Relaxed structures: Ti8Ta6Al

Films of Ti8Ta6Al were cut with (0001) or (10-11) faces. Each has the bulk's composition, and bare surfaces. Indices refer to the conventional cell of the ordered crystal (R-3). The in-plane lattice was held at the bulk's, and all atoms relaxed.

Ti8Ta6Al (R-3), relaxed in PBEsol:
{"group": "R-3", "cell": {"a": 7.251, "c": 16.796}, "sites": [["Al", "3a", 0, 0, 0], ["Ta", "18f", 0.0147, 0.772, 0.7091], ["Ti", "6c", 0, 0, 0.4195], ["Ti", "18f", 0.0578, 0.261, 0.1301]]}

The (0001) surface of Ti8Ta6Al (R-3), 11.2 Å film, relaxed in r2SCAN:
30
Lattice="7.3089 0 0 -3.6545 6.3297 0 0 0 22.9688" pbc="T T F"
Ti -1.093 2.762 6.591
Ti 1.809 4.002 6.591
Ti -0.716 5.895 6.591
Ti 3.654 2.11 7.221
Ta 0.819 1.568 7.923
Ta -2.706 4.836 7.923
Ta 1.887 6.255 7.923
Al 0 4.22 8.634
Ta 2.838 0.55 9.33
Ta 5.414 2.182 9.33
Ta 2.712 3.597 9.33
Ti 0 0 10.109
Ti 0.542 2.564 10.889
Ti -1.705 4.579 10.889
Ti 1.163 5.517 10.889
Ti 2.491 0.813 12.08
Ti 5.359 1.751 12.08
Ti 3.113 3.766 12.08
Ti 0 0 12.86
Ta 0.942 2.732 13.638
Ta -1.759 4.147 13.638
Ta 0.817 5.78 13.638
Al 3.654 2.11 14.334
Ta 1.767 0.074 15.046
Ta 6.361 1.493 15.046
Ta 2.835 4.762 15.046
Ti 0 4.22 15.748
Ti 4.371 0.435 16.378
Ti 1.846 2.327 16.378
Ti 4.747 3.568 16.378

The (0001) surface of Ti8Ta6Al (R-3), 11.2 Å film, relaxed in PBEsol:
30
Lattice="7.2514 0 0 -3.6257 6.2799 0 0 0 22.9688" pbc="T T F"
Ti -1.082 2.759 6.647
Ti 1.777 3.963 6.647
Ti -0.695 5.837 6.647
Ti 3.626 2.093 7.252
Ta 0.812 1.549 7.953
Ta -2.69 4.802 7.953
Ta 1.878 6.209 7.953
Al 0 4.187 8.678
Ta 2.822 0.544 9.362
Ta 5.37 2.172 9.362
Ta 2.686 3.564 9.362
Ti 0 0 10.131
Ti 0.532 2.542 10.896
Ti -1.691 4.548 10.896
Ti 1.159 5.47 10.896
Ti 2.467 0.81 12.073
Ti 5.317 1.732 12.073
Ti 3.094 3.738 12.073
Ti 0 0 12.837
Ta 0.94 2.716 13.607
Ta -1.744 4.108 13.607
Ta 0.804 5.736 13.607
Al 3.626 2.093 14.291
Ta 1.748 0.071 15.016
Ta 6.316 1.478 15.016
Ta 2.813 4.731 15.016
Ti 0 4.187 15.717
Ti 4.321 0.443 16.322
Ti 1.849 2.317 16.322
Ti 4.708 3.521 16.322

The (10-11) surface of Ti8Ta6Al (R-3), 11.8 Å film, relaxed in r2SCAN:
30
Lattice="7.0631 -0.01 0 -3.2726 6.2592 0 0 0 24.3696" pbc="T T F"
Ti 4.412 1.806 6.843
Ta 0.741 4.733 6.772
Ti -2.047 4.474 7.476
Ta -0.053 2.157 7.627
Ti 2.605 0.478 8.204
Ti 2.446 3.347 8.431
Ta 2.195 6.133 8.656
Al -0.018 4.323 9.305
Ta 4.865 2.49 9.516
Ti -2.536 5.274 10.08
Ti 0.819 1.893 10.277
Ta 3.106 0.405 10.883
Ti 1.974 4.462 11.229
Ti 5.742 0.837 11.627
Ta -0.639 3.767 12.021
Ta 3.893 2.807 12.348
Ti -2.487 5.738 12.742
Ti 1.28 2.113 13.14
Ta 0.148 6.169 13.486
Ti 2.436 4.681 14.093
Ti 5.791 1.3 14.29
Ta -1.61 4.085 14.853
Al 3.272 2.251 15.065
Ta 1.059 0.442 15.714
Ti 0.809 3.228 15.938
Ti 0.649 6.096 16.166
Ta 3.307 4.418 16.743
Ti 5.301 2.101 16.894
Ti -1.158 4.768 17.527
Ta 2.514 1.841 17.597

The (10-11) surface of Ti8Ta6Al (R-3), 11.8 Å film, relaxed in PBEsol:
30
Lattice="6.9909 0.0001 0 -3.2302 6.1999 0 0 0 24.3696" pbc="T T F"
Ta 0.761 4.701 6.815
Ti 4.376 1.801 6.887
Ti -2.017 4.433 7.496
Ta -0.034 2.146 7.627
Ti 2.584 0.478 8.235
Ti 2.44 3.312 8.453
Ta 2.208 6.087 8.71
Al 0.001 4.287 9.325
Ta 4.829 2.474 9.539
Ti -2.49 5.198 10.107
Ti 0.786 1.858 10.271
Ta 3.073 0.424 10.887
Ti 1.963 4.411 11.243
Ti 5.679 0.823 11.634
Ta -0.629 3.723 12.007
Ta 3.859 2.799 12.363
Ti -2.449 5.699 12.735
Ti 1.267 2.111 13.127
Ta 0.158 6.097 13.482
Ti 2.444 4.663 14.099
Ti 5.721 1.324 14.262
Ta -1.599 4.048 14.83
Al 3.23 2.234 15.044
Ta 1.023 0.435 15.66
Ti 0.791 3.209 15.917
Ti 0.646 6.043 16.135
Ta 3.264 4.375 16.742
Ti 5.247 2.088 16.873
Ti -1.145 4.72 17.483
Ta 2.469 1.821 17.555
